Relaxed structures: YB6

The amount of Er in YB6 was varied, by putting it in place of one Y atom in cells of 56 and 28 atoms. In each cell the atoms and the lattice relaxed.

YB6 (Pm-3m), relaxed in LDA (our DFT code):
{"group": "Pm-3m", "cell": {"a": 4.041}, "sites": [["B", "6f", 0.199, 0.5, 0.5], ["Y", "1a", 0, 0, 0]]}

YB6 (Pm-3m), relaxed in PBEsol+U (VASP):
{"group": "Pm-3m", "cell": {"a": 4.077}, "sites": [["B", "6f", 0.1987, 0.5, 0.5], ["Y", "1a", 0, 0, 0]]}

Er substituting for Y in YB6 (Pm-3m), 12.5% Er, spin-polarized, relaxed in LDA (our DFT code):
{"group": "Pm-3m", "cell": {"a": 8.083}, "sites": [["B", "24m", 0.0996, 0.25, 0.25], ["B", "24m", 0.2501, 0.2501, 0.4005], ["Er", "1a", 0, 0, 0], ["Y", "1b", 0.5, 0.5, 0.5], ["Y", "3c", 0, 0.5, 0.5], ["Y", "3d", 0, 0, 0.5]]}

Er substituting for Y in YB6 (Pm-3m), 25% Er, spin-polarized, relaxed in LDA (our DFT code):
{"group": "Im-3m", "cell": {"a": 8.087}, "sites": [["B", "48k", 0.0996, 0.25, 0.25], ["Er", "2a", 0, 0, 0], ["Y", "6b", 0, 0, 0.5]]}
